NaScS2 (P63/mmc)

NaScS2 was built from CsScS2 (P63/mmc; itself a constructed crystal) by replacing Cs by Na.

r2SCAN: meta-GGA DFT (VASP), gave the structure
HSE06: hybrid DFT (Quantum ESPRESSO), at the r2SCAN geometry
PBEsol: plane-wave DFT (VASP), relaxed for itself

Computing times, on virtual CPUs of a shared AMD EPYC server
Method | k-points | One run
r2SCAN (VASP) | 8×8×2 | not given
PBEsol (VASP) | 8×8×2 | not given
LAK (VASP) | 8×8×2 | not given
HSE06 (Quantum ESPRESSO) | 5×5×1 | 5.1 min on 8 CPUs
revM06 (VASP) | 5×5×1 | not given
RPA@r2SCAN (VASP) | n/a | not given
HSE06+BSE (VASP) | 9×9×2 | not given
One run is the wall time to compute the 8-atom cell from scratch, at fixed geometry with those k-points, plus any analysis of its bands, orbitals and charges, which differs between methods. The time of a method with +BSE in its name includes its semilocal bands and screening, but not the run whose gap it borrows. The RPA's time for a cell covers about twenty starts of its program, on the primitive cell and several k-meshes, which count as one run.

The formation energy's elemental references include the S8 molecule.

The crystal is hexagonal (P63/mmc). Its primitive cell in POSCAR format:
NaScS2
1.0
3.7495 0 0
-1.8747 3.2471 0
0 0 13.3379
S Sc Na
4 2 2
Direct
0.3333 0.6667 0.6075
0.6667 0.3333 0.3925
0.6667 0.3333 0.1075
0.3333 0.6667 0.8925
0 0 0
0 0 0.5
0.3333 0.6667 0.25
0.6667 0.3333 0.75

Na has 6 S at 2.88 Å; Sc has 6 S at 2.60 Å.

Property | r2SCAN | HSE06 | PBEsol
Band gap (eV) | 2.04 | 2.69 | 1.52
Formation energy (eV/atom) | −2.013 | n/a | −1.770
Volume per atom (Å³) | 20.30 | n/a | 19.84
Harmonic-mean electron mass (m_e) | 0.717 | n/a | 0.666
Harmonic-mean hole mass (m_e) | 0.54 | n/a | 0.49

In r2SCAN the gap is indirect; the valence edge is mainly S p; the conduction edge is mainly Sc d. revM06 typically makes a semiconductor's gap 1.3 eV too wide. The hybrid revM06 in the program VASP disagrees on the band gap, giving 4.30 eV. LMBJ in the program VASP has no result, as it failed a test of convergence. Excitons were added by the Bethe-Salpeter equation (HSE06+BSE, in VASP), on r2SCAN bands moved rigidly to the gap of HSE06. In tests, such excitons' binding energies lay 10 to 90% above those of published calculations. The ions are held still. In a polar crystal their screening weakens the real binding, at times severalfold if it is well under 1 eV. The equation's k-mesh and limited bands can put its refractive index 5% off, or 10% near the absorption edge. HSE06's gap is often 1 to 3 eV too narrow in a wide-gap crystal, and about 1 eV in a thin film, which puts the excitons too low by as much, and an index up to 15% too high. In HSE06+BSE, the lowest direct exciton's binding energy is 0.38 eV and the mean refractive index at 589 nm is 2.74. The binding energy counts from the smallest direct gap, and that exciton is dark or weak.

A sample of this composition has been made, with a cell that fits R-3m (quoted by Havlák et al., 2015).

At 0 K, the machine-learned potential SevenNet-l3i5 finds no imaginary vibration in a supercell of 32 atoms. The RPA's numerical error is about 5 meV per atom in a crystal with a clear gap and 15 in one without, or at times three times that, so it doesn't resolve smaller differences. In RPA@r2SCAN (VASP), at the r2SCAN geometry, this crystal's formation energy from the elements is −2.087 eV/atom.